Relaxed structures: C4H2N2O4

In C4H2N2O4 at 4.5 GPa, every O atom was replaced by S, Se or Te. Each began in the structure of C4H2N2O4, and the atoms and the lattice relaxed at 4.5 GPa within its symmetry.

C4H2N2O4 (P21/c), at 4.5 GPa, relaxed in rVV10:
{"group": "P2_1/c", "cell": {"a": 4.818, "b": 8.414, "c": 6.155, "beta": 123.87}, "sites": [["C", "4e", 0.1087, 0.1359, 0.9277], ["C", "4e", 0.3533, 0.0274, 0.1547], ["H", "4e", 0.3927, 0.6769, 0.8562], ["N", "4e", 0.2234, 0.6013, 0.7057], ["O", "4e", 0.219, 0.2498, 0.3746], ["O", "4e", 0.3476, 0.5574, 0.218]]}

C4H2N2O4 (P21/c), at 4.5 GPa, relaxed in r2SCAN+rVV10:
{"group": "P2_1/c", "cell": {"a": 4.762, "b": 8.347, "c": 6.077, "beta": 123.5}, "sites": [["C", "4e", 0.1079, 0.136, 0.9263], ["C", "4e", 0.3531, 0.0274, 0.1537], ["H", "4e", 0.3929, 0.6769, 0.8563], ["N", "4e", 0.2241, 0.6015, 0.7057], ["O", "4e", 0.2189, 0.2498, 0.8728], ["O", "4e", 0.3489, 0.5581, 0.2208]]}

C4H2N2S4 (P21/c), at 4.5 GPa, relaxed in rVV10:
{"group": "P2_1/c", "cell": {"a": 5.047, "b": 9.714, "c": 6.887, "beta": 117.78}, "sites": [["C", "4e", 0.1335, 0.1251, 0.9868], ["C", "4e", 0.3112, 0.0189, 0.1418], ["H", "4e", 0.2954, 0.6772, 0.7461], ["N", "4e", 0.1677, 0.6002, 0.6383], ["S", "4e", 0.2812, 0.2289, 0.4547], ["S", "4e", 0.3241, 0.5436, 0.182]]}

C4H2N2S4 (P21/c), at 4.5 GPa, relaxed in r2SCAN+rVV10:
{"group": "P2_1/c", "cell": {"a": 5.11, "b": 9.551, "c": 6.864, "beta": 118.86}, "sites": [["C", "4e", 0.1325, 0.1254, 0.9849], ["C", "4e", 0.3106, 0.0173, 0.1418], ["H", "4e", 0.2943, 0.6796, 0.7477], ["N", "4e", 0.1673, 0.6016, 0.6389], ["S", "4e", 0.279, 0.2297, 0.4497], ["S", "4e", 0.3272, 0.5409, 0.1821]]}

C4H2N2Se4 (P21/c), at 4.5 GPa, relaxed in rVV10:
{"group": "P2_1/c", "cell": {"a": 6.109, "b": 8.008, "c": 8.614, "beta": 128.07}, "sites": [["C", "4e", 0.1259, 0.0976, 0.1698], ["C", "4e", 0.2894, 0.5044, 0.6447], ["H", "4e", 0.2764, 0.6839, 0.4696], ["N", "4e", 0.1566, 0.6029, 0.4825], ["Se", "4e", 0.2658, 0.2291, 0.3877], ["Se", "4e", 0.3196, 0.5092, 0.1879]]}

C4H2N2Te4 (P21/c), at 4.5 GPa, relaxed in rVV10:
{"group": "P2_1/c", "cell": {"a": 6.381, "b": 8.315, "c": 9.188, "beta": 127.0}, "sites": [["C", "4e", 0.1179, 0.0935, 0.1566], ["C", "4e", 0.2698, 0.5088, 0.6376], ["H", "4e", 0.2625, 0.6832, 0.4734], ["N", "4e", 0.1496, 0.605, 0.4859], ["Te", "4e", 0.2646, 0.2345, 0.3859], ["Te", "4e", 0.3147, 0.5189, 0.1938]]}

C4H2N2Te4 (P21/c), at 4.5 GPa, relaxed in r2SCAN+rVV10:
{"group": "P2_1/c", "cell": {"a": 6.277, "b": 8.417, "c": 8.844, "beta": 125.82}, "sites": [["C", "4e", 0.1174, 0.0941, 0.158], ["C", "4e", 0.2671, 0.5103, 0.6392], ["H", "4e", 0.2616, 0.686, 0.4755], ["N", "4e", 0.1504, 0.6061, 0.487], ["Te", "4e", 0.2636, 0.2439, 0.3797], ["Te", "4e", 0.3214, 0.5123, 0.1907]]}
